Relaxed structures: Ti3Cu4Ge2

One point defect at a time was put into Ti3Cu4Ge2: Cu-on-Ti antisite; Ge-on-Cu antisite (12-fold site). The perfect cell has 27 atoms. Its lattice was held, and the atoms relaxed.

Ti3Cu4Ge2 (P31m), relaxed in r2SCAN:
{"group": "P31m", "cell": {"a": 6.159, "c": 3.832}, "sites": [["Cu", "1a", 0, 0, 0], ["Cu", "3c", 0, 0.2414, 0.4999], ["Ge", "2b", "1/3", "2/3", 0.5001], ["Ti", "3c", 0, 0.5861, 0]]}

Ti3Cu4Ge2 (P31m), relaxed in PBEsol:
{"group": "P31m", "cell": {"a": 6.128, "c": 3.806}, "sites": [["Cu", "1a", 0, 0, 0], ["Cu", "3c", 0, 0.2417, 0.4999], ["Ge", "2b", "1/3", "2/3", 0.5001], ["Ti", "3c", 0, 0.5861, 0]]}

Ti3Cu4Ge2 (P31m), relaxed in r2SCAN+rVV10:
{"group": "P31m", "cell": {"a": 6.139, "c": 3.821}, "sites": [["Cu", "1a", 0, 0, 0], ["Cu", "3c", 0, 0.7587, 0.5001], ["Ge", "2b", "1/3", "2/3", 0.4999], ["Ti", "3c", 0, 0.4138, 0]]}

A neutral Cu-on-Ti antisite in Ti3Cu4Ge2 (P31m), 27-atom cell, relaxed in r2SCAN:
27
Lattice="6.1589 0 3.8319 -3.0795 5.3338 3.8319 -3.0795 -5.3338 3.8319" pbc="T T T"
Cu -1.476 0 1.835
Cu 0.723 -1.299 1.955
Cu 0.723 1.299 1.955
Cu -0.053 0 3.822
Ti -1.302 -2.244 3.851
Ti 2.484 0 3.872
Ti -1.302 2.244 3.851
Ge 3.065 -1.779 5.747
Cu 0.718 -1.294 5.742
Cu -1.505 0 5.732
Cu 0.718 1.294 5.742
Ge 3.065 1.779 5.747
Ge -0.016 -3.584 5.753
Ge -3.113 -1.766 5.759
Ge -3.113 1.766 5.759
Ge -0.016 3.584 5.753
Ti 2.527 0 7.625
Ti 1.806 -3.154 7.659
Ti -1.304 -2.199 7.658
Cu -5.924 0 7.669
Cu -3.319 0 7.676
Cu -0.033 0 7.654
Ti -1.304 2.199 7.658
Ti 1.806 3.154 7.659
Cu 0.722 -1.292 9.532
Cu 0.722 1.292 9.532
Cu -1.459 0 9.662

A neutral Cu-on-Ti antisite in Ti3Cu4Ge2 (P31m), 27-atom cell, relaxed in PBEsol:
27
Lattice="6.1279 0 3.8057 -3.064 5.3069 3.8057 -3.064 -5.3069 3.8057" pbc="T T T"
Cu 0.719 -1.296 1.948
Cu 0.719 1.296 1.948
Ti -1.293 -2.236 3.823
Cu -0.055 0 3.798
Ti -1.293 2.236 3.823
Ti 2.474 0 3.852
Cu 4.657 0 5.627
Ge -0.015 -3.573 5.713
Ge -3.095 -1.753 5.717
Ge 3.051 -1.774 5.708
Cu 0.716 -1.294 5.7
Cu -1.496 0 5.696
Cu 0.716 1.294 5.7
Ge -3.095 1.753 5.717
Ge 3.051 1.774 5.708
Ge -0.015 3.573 5.713
Ti 1.798 -3.138 7.608
Ti -1.294 -2.185 7.605
Cu -5.898 0 7.621
Cu -3.337 0 7.618
Cu -0.026 0 7.598
Ti 2.519 0 7.565
Ti -1.294 2.185 7.605
Ti 1.798 3.138 7.608
Cu 0.721 -1.284 9.468
Cu 0.721 1.284 9.468
Cu -1.449 0 9.595

A neutral Cu-on-Ti antisite in Ti3Cu4Ge2 (P31m), 27-atom cell, relaxed in r2SCAN+rVV10:
27
Lattice="6.1387 0 3.8208 -3.0694 5.3163 3.8208 -3.0694 -5.3163 3.8208" pbc="T T T"
Cu 0.719 -1.295 1.95
Cu 0.719 1.295 1.95
Ti -1.298 -2.236 3.84
Cu -0.053 0 3.811
Ti -1.298 2.236 3.84
Ti 2.475 0 3.861
Cu 4.668 0 5.65
Ge -0.016 -3.575 5.734
Ge -3.103 -1.759 5.743
Ge 3.055 -1.774 5.73
Cu 0.715 -1.291 5.725
Cu -1.499 0 5.716
Cu 0.715 1.291 5.725
Ge -3.103 1.759 5.743
Ge 3.055 1.774 5.73
Ge -0.016 3.575 5.734
Ti 1.801 -3.146 7.637
Ti -1.299 -2.192 7.635
Cu -5.901 0 7.647
Cu -0.033 0 7.632
Ti 2.518 0 7.602
Ti -1.299 2.192 7.635
Ti 1.801 3.146 7.637
Cu -3.315 0 7.653
Cu 0.72 -1.287 9.504
Cu 0.72 1.287 9.504
Cu -1.452 0 9.635

A neutral Ge-on-Cu antisite (12-fold site) in Ti3Cu4Ge2 (P31m), 27-atom cell, relaxed in r2SCAN:
27
Lattice="6.1589 0 3.8319 -3.0795 5.3338 3.8319 -3.0795 -5.3338 3.8319" pbc="T T T"
Cu 0.707 -1.289 1.916
Cu -1.485 0 1.903
Cu 0.707 1.289 1.916
Ti -1.291 -2.212 3.799
Cu -0.009 0 3.832
Ti 2.542 0 3.821
Ti -1.291 2.212 3.799
Ge -3.062 -1.772 5.745
Ge 3.08 -1.756 5.74
Cu 0.748 -1.281 5.748
Cu 0.748 1.281 5.748
Ge -3.062 1.772 5.745
Ge 3.08 1.756 5.74
Ge -0.086 -3.495 5.758
Cu -1.476 0 5.751
Ge -0.086 3.495 5.758
Ti 1.785 -3.077 7.66
Ti -1.314 -2.239 7.702
Cu -6.123 0 7.665
Ti -3.542 0 7.673
Cu 0.026 0 7.663
Ti 2.61 0 7.665
Ti -1.314 2.239 7.702
Ti 1.785 3.077 7.66
Cu 0.774 -1.324 9.578
Ge -1.384 0 9.594
Cu 0.774 1.324 9.578

A neutral Ge-on-Cu antisite (12-fold site) in Ti3Cu4Ge2 (P31m), 27-atom cell, relaxed in PBEsol:
27
Lattice="6.1279 0 3.8057 -3.064 5.3069 3.8057 -3.064 -5.3069 3.8057" pbc="T T T"
Cu 0.703 -1.284 1.904
Cu -1.48 0 1.887
Cu 0.703 1.284 1.904
Ti -1.283 -2.2 3.772
Cu -0.012 0 3.806
Ti 2.525 0 3.794
Ti -1.283 2.2 3.772
Ge -0.087 -3.475 5.72
Ge -3.045 -1.763 5.706
Ge 3.064 -1.749 5.7
Cu 0.747 -1.275 5.707
Cu -1.47 0 5.714
Cu 0.747 1.275 5.707
Ge 3.064 1.749 5.7
Ge -3.045 1.763 5.706
Ge -0.087 3.475 5.72
Ti 1.778 -3.066 7.607
Cu -6.09 0 7.612
Ti -3.527 0 7.623
Cu 0.029 0 7.61
Ti 2.595 0 7.612
Ti 1.778 3.066 7.607
Ti -1.306 -2.22 7.651
Ti -1.306 2.22 7.651
Cu 0.772 -1.317 9.512
Ge -1.384 0 9.528
Cu 0.772 1.317 9.512

A neutral Ge-on-Cu antisite (12-fold site) in Ti3Cu4Ge2 (P31m), 27-atom cell, relaxed in r2SCAN+rVV10:
27
Lattice="6.1387 0 3.8208 -3.0694 5.3163 3.8208 -3.0694 -5.3163 3.8208" pbc="T T T"
Cu 0.705 -1.284 1.91
Cu -1.48 0 1.897
Cu 0.705 1.284 1.91
Ti -1.286 -2.205 3.788
Cu -0.01 0 3.821
Ti 2.533 0 3.81
Ti -1.286 2.205 3.788
Ge -0.085 -3.484 5.741
Ge -3.052 -1.766 5.729
Ge 3.07 -1.751 5.723
Cu 0.745 -1.276 5.731
Cu -1.471 0 5.734
Cu 0.745 1.276 5.731
Ge -3.052 1.766 5.729
Ge 3.07 1.751 5.723
Ge -0.085 3.484 5.741
Ti 1.78 -3.068 7.637
Cu -6.103 0 7.643
Cu 0.026 0 7.64
Ti 2.601 0 7.643
Ti 1.78 3.068 7.637
Ti -1.309 -2.229 7.679
Ti -3.532 0 7.651
Ti -1.309 2.229 7.679
Cu 0.772 -1.318 9.55
Ge -1.381 0 9.566
Cu 0.772 1.318 9.55
